Computed properties of W3Co2Al3 (P-62m)

This crystal was built from Ti3Co2Al3 (P-62m) by replacing Ti by W.

Method
The DFT code relaxed the cell in r2SCAN, with the DFT code's soft PAW datasets, plane waves to 500 eV, Gaussian smearing of 0.1 eV. A copy was also relaxed with the hybrid HSE06 and PBEsol.

Computing times, on virtual CPUs of a shared AMD EPYC server
Method | k-points | One run
r2SCAN | 7×7×13 | 72 s on 1 CPU
PBEsol | 7×7×13 | 44 s on 1 CPU
r2SCAN+rVV10 | 7×7×13 | 56 s on 1 CPU
HSE06 | 6×6×11 | 63 s on 6 CPUs
One run is the wall time to compute the 8-atom cell from scratch, at fixed geometry with those k-points, plus any analysis of its bands, orbitals and charges, which differs between methods.

The properties listed below are for a state with no moment on Co. HSE06 tends to make a metal's bands too wide and its moments too large, so a GGA is often nearer to measurement. The density of states is a broadened average over interpolated bands, and can be 20% or more from the value at the Fermi level itself.

Structure
data_W3Co2Al3
_symmetry_space_group_name_H-M 'P-62m'
_symmetry_Int_Tables_number 189
_cell_length_a 6.957
_cell_length_b 6.957
_cell_length_c 2.72
_cell_angle_alpha 90
_cell_angle_beta 90
_cell_angle_gamma 120
loop_
_atom_site_label
_atom_site_fract_x
_atom_site_fract_y
_atom_site_fract_z
Al1 0 0.2487 0.5
W1 0 0.6142 0
Co1 0.3333 0.6667 0.5

Properties
Property | Method and value
Formation energy (eV/atom) | r2SCAN gives 0.082, HSE06 gives 0.235, PBEsol gives 0.002
Volume per atom (Å³) | r2SCAN gives 14.25, HSE06 gives 14.13, PBEsol gives 14.12
Bulk modulus (GPa) | r2SCAN gives 208, HSE06 gives 216, PBEsol gives 210
Density of states at E_F (states/eV per atom) | r2SCAN gives 0.58, HSE06 gives 0.37, PBEsol gives 0.64
Shear modulus (GPa) | r2SCAN gives 69, HSE06 gives 75, PBEsol gives 69

It has no band gap in r2SCAN, and the states at the Fermi level are mainly W d and Co d. It has none in HSE06 either. The force field EAM disagrees on the volume per atom, giving 16.03 Å³.

Stability
At 0 K, PBEsol finds no imaginary vibration at the zone centre. In r2SCAN it is unstable against its elements.